Tetragonal PdAuPb4 from first principles

PdAuPb4 was derived from PdPb2 (I4/mcm) by replacing 50% of the Pd by Au in an ordered pattern.

Structure relaxed by r2SCAN in the program VASP. Relaxed separately: PBE (GPAW) and the machine-learned potential PET-OMAD-S.

Computing times, on virtual CPUs of a shared server
Method | k-points | One run
r2SCAN (VASP) | 8×8×8 | not given
r2SCAN (GPAW) | 8×8×8 | 3.4 min on 8 CPUs
PBE (GPAW) | 8×8×8 | 2.8 min on 2 CPUs
TPSS (VASP) | 8×8×8 | not given
PET-OMAD-S | n/a | under 1 s on 1 CPU
One run is the wall time to compute the 6-atom cell from scratch, at fixed geometry with those k-points, plus any analysis of its bands, orbitals and charges, which differs between methods.

A machine-learned potential finds that this structure, once disturbed, distorts and gains at least 6 meV per atom. The density of states is a broadened average over interpolated bands, and can be 20% or more from the value at the Fermi level itself.

The crystal is tetragonal (I422). Its primitive cell in extended XYZ format, in Å:
6
Lattice="-3.5693 3.5693 2.9416 3.5693 -3.5693 2.9416 3.5693 3.5693 -2.9416" pbc="T T T"
Au 0 0 1.471
Pd 0 0 4.412
Pb 2.417 1.153 2.942
Pb -1.153 2.417 2.942
Pb 1.153 2.417 0
Pb 4.722 1.153 0

At 0 K, local-orbital RPBE in the program SIESTA finds no imaginary vibration at the zone centre.

Property | r2SCAN | PBE | PET-OMAD-S
Formation energy (eV/atom) | −0.150 | −0.146 | −0.137
Volume per atom (Å³) | 24.98 | 25.60 | 24.15
Bulk modulus (GPa) | n/a | n/a | 64
Density of states within 0.4 eV of E_F (states/eV per atom) | 0.43 | 0.47 | n/a

It has no band gap in r2SCAN.